Relaxed structures: CaMg4Au2

Films of CaMg4Au2 with (001) faces were cut to different thicknesses. Each has the bulk's composition, and bare surfaces. Indices refer to the conventional cell of the ordered crystal (P42/mnm). The in-plane lattice was held at the bulk's, and all atoms relaxed.

The (001) surface of CaMg4Au2 (P42/mnm), 4.4 Å film, relaxed in r2SCAN:
14
Lattice="8.2955 0 0 0 8.2955 0 0 0 15.2234" pbc="T T F"
Mg 4.674 1.424 6.329
Mg 6.871 3.622 6.329
Mg 1.424 4.674 6.329
Mg 3.622 6.871 6.329
Ca 0 0 6.788
Au 2.179 2.179 6.903
Au 6.117 6.117 6.903
Au 6.327 1.969 8.32
Au 1.969 6.327 8.32
Ca 4.148 4.148 8.435
Mg 2.723 0.526 8.894
Mg 0.526 2.723 8.894
Mg 7.77 5.572 8.894
Mg 5.572 7.77 8.894

The (001) surface of CaMg4Au2 (P42/mnm), 4.4 Å film, relaxed in PBEsol:
14
Lattice="8.2617 0 0 0 8.2617 0 0 0 15.2234" pbc="T T F"
Mg 4.679 1.405 6.328
Mg 6.857 3.583 6.328
Mg 1.405 4.679 6.328
Mg 3.583 6.857 6.328
Ca 0 0 6.835
Au 2.169 2.169 6.872
Au 6.093 6.093 6.872
Au 6.3 1.962 8.351
Ca 4.131 4.131 8.388
Au 1.962 6.3 8.351
Mg 2.726 0.548 8.896
Mg 0.548 2.726 8.896
Mg 7.714 5.536 8.896
Mg 5.536 7.714 8.896

The (001) surface of CaMg4Au2 (P42/mnm), 6.7 Å film, relaxed in r2SCAN:
21
Lattice="8.2955 0 0 0 8.2955 0 0 0 17.4467" pbc="T T F"
Mg 4.812 1.366 6.53
Mg 6.93 3.484 6.53
Mg 1.366 4.812 6.53
Mg 3.484 6.93 6.53
Au 2.252 2.252 6.641
Au 6.044 6.044 6.641
Ca 0 0 6.789
Mg 2.812 0.682 8.723
Au 6.469 1.826 8.723
Mg 0.682 2.812 8.723
Ca 4.148 4.148 8.723
Mg 7.613 5.484 8.723
Au 1.826 6.469 8.723
Mg 5.484 7.613 8.723
Ca 0 0 10.658
Au 2.252 2.252 10.806
Au 6.044 6.044 10.806
Mg 4.812 1.366 10.917
Mg 6.93 3.484 10.917
Mg 1.366 4.812 10.917
Mg 3.484 6.93 10.917

The (001) surface of CaMg4Au2 (P42/mnm), 6.7 Å film, relaxed in PBEsol:
21
Lattice="8.2617 0 0 0 8.2617 0 0 0 17.4467" pbc="T T F"
Mg 4.791 1.361 6.519
Mg 6.9 3.47 6.519
Mg 1.361 4.791 6.519
Mg 3.47 6.9 6.519
Au 2.227 2.227 6.63
Au 6.035 6.035 6.63
Ca 0 0 6.809
Mg 2.801 0.684 8.723
Au 6.435 1.827 8.723
Mg 0.684 2.801 8.723
Ca 4.131 4.131 8.723
Mg 7.578 5.461 8.723
Au 1.827 6.435 8.723
Mg 5.461 7.578 8.723
Ca 0 0 10.638
Au 2.227 2.227 10.817
Au 6.035 6.035 10.817
Mg 4.791 1.361 10.928
Mg 6.9 3.47 10.928
Mg 1.361 4.791 10.928
Mg 3.47 6.9 10.928

The (001) surface of CaMg4Au2 (P42/mnm), 8.9 Å film, relaxed in r2SCAN:
28
Lattice="8.2955 0 0 0 8.2955 0 0 0 19.6701" pbc="T T F"
Mg 4.799 1.343 6.517
Mg 6.952 3.497 6.517
Mg 1.343 4.799 6.517
Mg 3.497 6.952 6.517
Au 2.219 2.219 6.679
Au 6.076 6.076 6.679
Ca 0 0 6.79
Au 6.43 1.865 8.646
Au 1.865 6.43 8.646
Ca 4.148 4.148 8.727
Mg 2.783 0.7 8.798
Mg 0.7 2.783 8.798
Mg 7.595 5.512 8.798
Mg 5.512 7.595 8.798
Ca 0 0 10.943
Mg 4.848 1.365 10.872
Mg 6.931 3.447 10.872
Mg 1.365 4.848 10.872
Mg 3.447 6.931 10.872
Au 2.282 2.282 11.024
Au 6.013 6.013 11.024
Ca 4.148 4.148 12.88
Au 6.367 1.929 12.992
Au 1.929 6.367 12.992
Mg 2.804 0.651 13.153
Mg 0.651 2.804 13.153
Mg 7.644 5.491 13.153
Mg 5.491 7.644 13.153

The (001) surface of CaMg4Au2 (P42/mnm), 8.9 Å film, relaxed in PBEsol:
28
Lattice="8.2617 0 0 0 8.2617 0 0 0 19.6701" pbc="T T F"
Mg 4.781 1.338 6.511
Mg 6.923 3.481 6.511
Mg 1.338 4.781 6.511
Mg 3.481 6.923 6.511
Au 2.204 2.204 6.678
Au 6.058 6.058 6.678
Ca 0 0 6.817
Au 6.404 1.858 8.647
Au 1.858 6.404 8.647
Ca 4.131 4.131 8.724
Mg 2.772 0.7 8.801
Mg 0.7 2.772 8.801
Mg 7.562 5.49 8.801
Mg 5.49 7.562 8.801
Ca 0 0 10.947
Mg 4.831 1.359 10.869
Mg 6.903 3.431 10.869
Mg 1.359 4.831 10.869
Mg 3.431 6.903 10.869
Au 2.273 2.273 11.023
Au 5.989 5.989 11.023
Ca 4.131 4.131 12.853
Au 6.335 1.927 12.992
Au 1.927 6.335 12.992
Mg 2.793 0.65 13.159
Mg 0.65 2.793 13.159
Mg 7.612 5.469 13.159
Mg 5.469 7.612 13.159

The (001) surface of CaMg4Au2 (P42/mnm), 11.1 Å film, relaxed in r2SCAN:
35
Lattice="8.2955 0 0 0 8.2955 0 0 0 21.8935" pbc="T T F"
Mg 4.797 1.358 6.498
Mg 6.937 3.499 6.498
Mg 1.358 4.797 6.498
Mg 3.499 6.937 6.498
Au 2.213 2.213 6.652
Au 6.082 6.082 6.652
Ca 0 0 6.784
Au 6.423 1.872 8.665
Ca 4.148 4.148 8.743
Au 1.872 6.423 8.665
Mg 2.791 0.699 8.788
Mg 0.699 2.791 8.788
Mg 7.597 5.504 8.788
Mg 5.504 7.597 8.788
Ca 0 0 10.947
Mg 4.88 1.383 10.947
Au 2.314 2.314 10.947
Mg 6.913 3.415 10.947
Mg 1.383 4.88 10.947
Au 5.982 5.982 10.947
Mg 3.415 6.913 10.947
Mg 2.791 0.699 13.106
Mg 0.699 2.791 13.106
Mg 7.597 5.504 13.106
Mg 5.504 7.597 13.106
Au 6.423 1.872 13.228
Ca 4.148 4.148 13.15
Au 1.872 6.423 13.228
Ca 0 0 15.11
Au 2.213 2.213 15.241
Au 6.082 6.082 15.241
Mg 4.797 1.358 15.396
Mg 6.937 3.499 15.396
Mg 1.358 4.797 15.396
Mg 3.499 6.937 15.396

The (001) surface of CaMg4Au2 (P42/mnm), 11.1 Å film, relaxed in PBEsol:
35
Lattice="8.2617 0 0 0 8.2617 0 0 0 21.8935" pbc="T T F"
Mg 4.779 1.353 6.495
Mg 6.909 3.483 6.495
Mg 1.353 4.779 6.495
Mg 3.483 6.909 6.495
Au 2.196 2.196 6.653
Au 6.065 6.065 6.653
Ca 0 0 6.812
Au 6.396 1.865 8.67
Ca 4.131 4.131 8.747
Au 1.865 6.396 8.67
Mg 2.78 0.699 8.793
Mg 0.699 2.78 8.793
Mg 7.563 5.481 8.793
Mg 5.481 7.563 8.793
Ca 0 0 10.947
Mg 4.864 1.377 10.947
Au 2.309 2.309 10.947
Mg 6.884 3.398 10.947
Mg 1.377 4.864 10.947
Au 5.953 5.953 10.947
Mg 3.398 6.884 10.947
Mg 2.78 0.699 13.101
Mg 0.699 2.78 13.101
Ca 4.131 4.131 13.146
Mg 7.563 5.481 13.101
Mg 5.481 7.563 13.101
Au 6.396 1.865 13.224
Au 1.865 6.396 13.224
Ca 0 0 15.081
Au 2.196 2.196 15.24
Au 6.065 6.065 15.24
Mg 4.779 1.353 15.398
Mg 6.909 3.483 15.398
Mg 1.353 4.779 15.398
Mg 3.483 6.909 15.398
